Relaxed structures: Nb3WTi2C6

In Nb3WTi2C6, every Nb atom was replaced by V or Cr. Each began in the structure of Nb3WTi2C6, and the atoms and the lattice relaxed within its symmetry.

Nb3WTi2C6 (C2/m), relaxed in PBEsol (VASP):
{"group": "C2/m", "cell": {"a": 5.368, "b": 9.291, "c": 5.352, "beta": 109.51}, "sites": [["C", "4i", 0.247, 0, 0.7446], ["C", "8j", 0.2477, 0.3326, 0.7412], ["Nb", "2a", 0, 0, 0], ["Nb", "4g", 0, 0.3314, 0], ["Ti", "4h", 0, 0.1665, 0.5], ["W", "2d", 0, 0.5, 0.5]]}

V3WTi2C6 (C2/m), relaxed in PBEsol (VASP):
{"group": "C2/m", "cell": {"a": 5.163, "b": 8.943, "c": 5.154, "beta": 109.48}, "sites": [["C", "4i", 0.2477, 0.5, 0.2396], ["C", "8j", 0.2467, 0.1673, 0.2424], ["Ti", "4h", 0, 0.1666, 0.5], ["V", "2a", 0, 0, 0], ["V", "4g", 0, 0.3297, 0], ["W", "2d", 0, 0.5, 0.5]]}

Cr3WTi2C6 (C2/m), spin-polarized, relaxed in PBEsol (VASP):
{"group": "C2/m", "cell": {"a": 5.156, "b": 8.909, "c": 5.048, "beta": 109.79}, "sites": [["C", "4i", 0.2431, 0.5, 0.2322], ["C", "8j", 0.2464, 0.1667, 0.2392], ["Cr", "2a", 0, 0, 0], ["Cr", "4g", 0, 0.3238, 0], ["Ti", "4h", 0, 0.1656, 0.5], ["W", "2d", 0, 0.5, 0.5]]}

V3WTi2C6 (C2/m), held on the lattice of Nb3WTi2C6, relaxed in r2SCAN (VASP):
{"group": "C2/m", "cell": {"a": 5.407, "b": 9.359, "c": 5.391, "beta": 109.49}, "sites": [["C", "4i", 0.2463, 0.5, 0.2429], ["C", "8j", 0.2486, 0.166, 0.2446], ["Ti", "4h", 0, 0.1667, 0.5], ["V", "2a", 0, 0, 0], ["V", "4g", 0, 0.3267, 0], ["W", "2d", 0, 0.5, 0.5]]}

V3WTi2C6 (C2/m), held on the lattice of Nb3WTi2C6, relaxed in PBEsol (VASP):
{"group": "C2/m", "cell": {"a": 5.368, "b": 9.291, "c": 5.352, "beta": 109.51}, "sites": [["C", "4i", 0.2462, 0.5, 0.2419], ["C", "8j", 0.2483, 0.1662, 0.244], ["Ti", "4h", 0, 0.1667, 0.5], ["V", "2a", 0, 0, 0], ["V", "4g", 0, 0.3276, 0], ["W", "2d", 0, 0.5, 0.5]]}
